Relaxed structures: Co2Al5

In Co2Al5, the spins of the Co atoms were started parallel, alternating in sign from one plane of Co to the next, or absent. The atoms, the lattice and the sizes of the moments relaxed in each state.

Co2Al5 (R-3m), spins ferromagnetic, relaxed in PBEsol (VASP):
{"group": "R-3m", "cell": {"a": 2.757, "c": 43.699}, "sites": [["Al", "3b", 0, 0, 0.5], ["Al", "6c", 0, 0, 0.0815], ["Al", "6c", 0, 0, 0.3602], ["Co", "6c", 0, 0, 0.2099]]}

Co2Al5 (started in R-3m), spins alternating (11-20) planes, relaxed in PBEsol (VASP):
{"group": "C2/m", "cell": {"a": 4.763, "b": 2.755, "c": 14.658, "beta": 96.12}, "sites": [["Al", "2d", 0, 0.5, 0.5], ["Al", "4i", 0.0829, 0, 0.2448], ["Al", "4i", 0.1398, 0.5, 0.9192], ["Co", "4i", 0.2092, 0, 0.6297]]}

Co2Al5 (R-3m), no spin, relaxed in PBEsol (VASP):
{"group": "R-3m", "cell": {"a": 2.753, "c": 43.68}, "sites": [["Al", "3b", 0, 0, 0.5], ["Al", "6c", 0, 0, 0.0815], ["Al", "6c", 0, 0, 0.3602], ["Co", "6c", 0, 0, 0.2099]]}
